Computed properties of BeCd5Te6 (R3)

BeCd5Te6 was modelled from MgCd5Se6 (R3; itself made from CdSe by substitution) by replacing Se by Te, then replacing Mg by Be.

Method
We optimised the atoms and lattice with plane-wave r2SCAN in our DFT code, keeping the symmetry. We then ran the hybrid HSE06 (VASP) on the result. For comparison we relaxed it with PBEsol (our DFT code).

Computing times, on virtual CPUs of a shared AMD EPYC server
Method | k-points | One run
r2SCAN (our DFT code) | 4×4×4 | 2.6 min on 1 CPU
PBEsol (our DFT code) | 4×4×4 | 74 s on 1 CPU
GLLB-SC (GPAW) | 4×4×4 | not given
TASK (GPAW) | 4×4×4 | not given
HSE06 (VASP) | 2×2×2 | not given
r2SCAN0 (VASP) | 2×2×2 | not given
One run is the wall time to compute the 12-atom cell from scratch, at fixed geometry with those k-points, plus any analysis of its bands, orbitals and charges, which differs between methods.

Spin-orbit coupling is left out of the properties listed below, though the crystal holds Te.

Structure
The crystal is trigonal (R3). Its primitive cell in extended XYZ format, in Å:
12
Lattice="3.9096 2.2572 7.4231 -3.9096 2.2572 7.4231 0 -4.5144 7.4231" pbc="T T T"
Be 0 0 7.408
Te -2.688 0.245 13.998
Te 0 0 2.668
Te 1.132 -2.45 13.998
Te 0 0 9.931
Te 1.556 2.205 13.998
Te 0 0 17.785
Cd -2.542 0.073 11.165
Cd 1.207 -2.238 11.165
Cd 0 0 14.965
Cd 1.335 2.165 11.165
Cd 0 0 22.112

Be has 4 Te at 2.50 to 2.52 Å; Cd has 4 Te at 2.79 to 2.87 Å.

Properties
Property | r2SCAN | HSE06 | PBEsol
Band gap (eV) | 1.48 | 1.83 | 0.98
Formation energy (eV/atom) | −0.525 | n/a | −0.354
Volume per atom (Å³) | 32.75 | n/a | 31.71
Mean static permittivity | 10.4 | n/a | n/a
Bulk modulus (GPa) | n/a | n/a | 42
Harmonic-mean electron mass (m_e) | 0.118 | n/a | 0.088

In r2SCAN the gap is direct; the valence edge is mainly Te p; the conduction edge is mainly Cd s and Te s. r2SCAN0 typically makes a semiconductor's gap 0.7 eV too wide. The hybrid r2SCAN0 in the program VASP disagrees on the band gap, giving 2.77 eV.

Stability
At 0 K, r2SCAN finds no imaginary vibration at the zone centre.